Relaxed structures: Sr4Se3

In Sr4Se3, every Sr atom was replaced by Ca, Ba or Bi. Each began in the structure of Sr4Se3, and the atoms and the lattice relaxed within its symmetry.

Sr4Se3 (R-3m), relaxed in optPBE-vdW (VASP):
{"group": "R-3m", "cell": {"a": 4.427, "c": 43.505}, "sites": [["Se", "3a", 0, 0, 0], ["Se", "6c", 0, 0, 0.2489], ["Sr", "6c", 0, 0, 0.1266], ["Sr", "6c", 0, 0, 0.3753]]}

Sr4Se3 (R-3m), relaxed in r2SCAN (our DFT code):
{"group": "R-3m", "cell": {"a": 4.409, "c": 43.482}, "sites": [["Se", "3a", 0, 0, 0], ["Se", "6c", 0, 0, 0.2495], ["Sr", "6c", 0, 0, 0.1257], ["Sr", "6c", 0, 0, 0.375]]}

Sr4Se3 (R-3m), relaxed in HSE06 (our DFT code):
{"group": "R-3m", "cell": {"a": 4.41, "c": 43.38}, "sites": [["Se", "3a", 0, 0, 0], ["Se", "6c", 0, 0, 0.2494], ["Sr", "6c", 0, 0, 0.126], ["Sr", "6c", 0, 0, 0.3751]]}

Sr4Se3 (started in R-3m), relaxed in rev-vdW-DF2 (CP2K):
{"group": "C2/m", "cell": {"a": 7.641, "b": 4.411, "c": 14.68, "beta": 99.97}, "sites": [["Se", "2a", 0, 0, 0], ["Se", "4i", 0.2494, 0, 0.7474], ["Sr", "4i", 0.1249, 0.5, 0.8742], ["Sr", "4i", 0.1263, 0, 0.38]]}

Ca4Se3 (R-3m), relaxed in PBEsol (our DFT code):
{"group": "R-3m", "cell": {"a": 4.104, "c": 40.258}, "sites": [["Ca", "6c", 0, 0, 0.127], ["Ca", "6c", 0, 0, 0.3754], ["Se", "3a", 0, 0, 0], ["Se", "6c", 0, 0, 0.2483]]}

Ca4Se3 (started in R-3m), relaxed in optPBE-vdW (VASP):
{"group": "C2/m", "cell": {"a": 7.227, "b": 4.172, "c": 13.806, "beta": 100.05}, "sites": [["Ca", "4i", 0.1242, 0.5, 0.8728], ["Ca", "4i", 0.128, 0, 0.3839], ["Se", "2a", 0, 0, 0], ["Se", "4i", 0.2479, 0, 0.7439]]}

Ca4Se3 (R-3m), relaxed in HSE06 (our DFT code):
{"group": "R-3m", "cell": {"a": 4.159, "c": 40.766}, "sites": [["Ca", "6c", 0, 0, 0.1274], ["Ca", "6c", 0, 0, 0.3756], ["Se", "3a", 0, 0, 0], ["Se", "6c", 0, 0, 0.2485]]}

Ca4Se3 (started in R-3m), relaxed in rev-vdW-DF2 (CP2K):
{"group": "C2/m", "cell": {"a": 7.194, "b": 4.153, "c": 13.755, "beta": 100.06}, "sites": [["Ca", "4i", 0.1241, 0.5, 0.8728], ["Ca", "4i", 0.1283, 0, 0.3841], ["Se", "2a", 0, 0, 0], ["Se", "4i", 0.2479, 0, 0.7445]]}

Ba4Se3 (started in R-3m), relaxed in optPBE-vdW (VASP):
{"group": "C2/m", "cell": {"a": 8.111, "b": 4.682, "c": 15.71, "beta": 99.89}, "sites": [["Ba", "4i", 0.1235, 0, 0.3714], ["Ba", "4i", 0.1258, 0.5, 0.877], ["Se", "2a", 0, 0, 0], ["Se", "4i", 0.2497, 0, 0.7485]]}

Ba4Se3 (started in R-3m), relaxed in r2SCAN (our DFT code):
{"group": "C2/m", "cell": {"a": 8.105, "b": 4.679, "c": 15.772, "beta": 99.86}, "sites": [["Ba", "4i", 0.1225, 0, 0.3678], ["Ba", "4i", 0.1261, 0.5, 0.8782], ["Se", "2a", 0, 0, 0], ["Se", "4i", 0.2498, 0.5, 0.2495]]}

Ba4Se3 (started in R-3m), relaxed in HSE06 (our DFT code):
{"group": "C2/m", "cell": {"a": 8.1, "b": 4.676, "c": 15.701, "beta": 99.89}, "sites": [["Ba", "4i", 0.123, 0, 0.3695], ["Ba", "4i", 0.1259, 0.5, 0.8776], ["Se", "2a", 0, 0, 0], ["Se", "4i", 0.2498, 0.5, 0.2497]]}

Ba4Se3 (started in R-3m), relaxed in rev-vdW-DF2 (CP2K):
{"group": "C2/m", "cell": {"a": 8.12, "b": 4.688, "c": 15.727, "beta": 99.9}, "sites": [["Ba", "4i", 0.1241, 0, 0.3726], ["Ba", "4i", 0.1256, 0.5, 0.8766], ["Se", "2a", 0, 0, 0], ["Se", "4i", 0.2498, 0, 0.7492]]}

Bi4Se3 (C2/m), relaxed in PBEsol (our DFT code):
{"group": "C2/m", "cell": {"a": 7.228, "b": 4.183, "c": 14.186, "beta": 99.7}, "sites": [["Bi", "4i", 0.1218, 0.5, 0.8652], ["Bi", "4i", 0.1455, 0, 0.4353], ["Se", "2a", 0, 0, 0], ["Se", "4i", 0.2491, 0.5, 0.2467]]}

Bi4Se3 (C2/m), relaxed in optPBE-vdW (VASP):
{"group": "C2/m", "cell": {"a": 7.408, "b": 4.278, "c": 14.74, "beta": 99.62}, "sites": [["Bi", "4i", 0.1229, 0.5, 0.8678], ["Bi", "4i", 0.1461, 0, 0.4382], ["Se", "2a", 0, 0, 0], ["Se", "4i", 0.2463, 0.5, 0.2395]]}

Bi4Se3 (C2/m), relaxed in r2SCAN (our DFT code):
{"group": "C2/m", "cell": {"a": 7.33, "b": 4.229, "c": 14.93, "beta": 99.43}, "sites": [["Bi", "4i", 0.1237, 0.5, 0.8707], ["Bi", "4i", 0.1467, 0, 0.4403], ["Se", "2a", 0, 0, 0], ["Se", "4i", 0.2441, 0.5, 0.2327]]}

Bi4Se3 (C2/m), relaxed in HSE06 (our DFT code):
{"group": "C2/m", "cell": {"a": 7.293, "b": 4.208, "c": 15.069, "beta": 99.29}, "sites": [["Bi", "4i", 0.1242, 0.5, 0.8722], ["Bi", "4i", 0.1469, 0, 0.441], ["Se", "2a", 0, 0, 0], ["Se", "4i", 0.2432, 0.5, 0.2298]]}

Bi4Se3 (C2/m), relaxed in rev-vdW-DF2 (CP2K):
{"group": "C2/m", "cell": {"a": 7.408, "b": 4.282, "c": 14.539, "beta": 99.74}, "sites": [["Bi", "4i", 0.1222, 0.5, 0.8664], ["Bi", "4i", 0.1456, 0, 0.4362], ["Se", "2a", 0, 0, 0], ["Se", "4i", 0.248, 0.5, 0.2436]]}

Ba4Se3 (C2/m), held on the lattice of Sr4Se3, relaxed in PBEsol (our DFT code):
{"group": "C2/m", "cell": {"a": 7.533, "b": 4.348, "c": 14.523, "beta": 99.96}, "sites": [["Ba", "4i", 0.1241, 0.5, 0.8724], ["Ba", "4i", 0.1278, 0, 0.3831], ["Se", "2a", 0, 0, 0], ["Se", "4i", 0.2462, 0, 0.7389]]}

Ba4Se3 (C2/m), held on the lattice of Sr4Se3, relaxed in optPBE-vdW (VASP):
{"group": "C2/m", "cell": {"a": 7.666, "b": 4.426, "c": 14.724, "beta": 99.99}, "sites": [["Ba", "4i", 0.124, 0.5, 0.8719], ["Ba", "4i", 0.1283, 0, 0.3852], ["Se", "2a", 0, 0, 0], ["Se", "4i", 0.2464, 0, 0.7389]]}

Ba4Se3 (started in C2/m), held on the lattice of Sr4Se3, relaxed in r2SCAN (our DFT code):
{"group": "R-3m", "cell": {"a": 4.408, "c": 43.5}, "sites": [["Ba", "6c", 0, 0, 0.128], ["Ba", "6c", 0, 0, 0.3759], ["Se", "3a", 0, 0, 0], ["Se", "6c", 0, 0, 0.2466]]}

Ba4Se3 (started in C2/m), held on the lattice of Sr4Se3, relaxed in HSE06 (our DFT code):
{"group": "R-3m", "cell": {"a": 4.41, "c": 43.383}, "sites": [["Ba", "6c", 0, 0, 0.1275], ["Ba", "6c", 0, 0, 0.3756], ["Se", "3a", 0, 0, 0], ["Se", "6c", 0, 0, 0.2471]]}

Ba4Se3 (C2/m), held on the lattice of Sr4Se3, relaxed in rev-vdW-DF2 (CP2K):
{"group": "C2/m", "cell": {"a": 7.639, "b": 4.41, "c": 14.68, "beta": 100.0}, "sites": [["Ba", "4i", 0.1239, 0.5, 0.8718], ["Ba", "4i", 0.1287, 0, 0.386], ["Se", "2a", 0, 0, 0], ["Se", "4i", 0.2463, 0, 0.739]]}
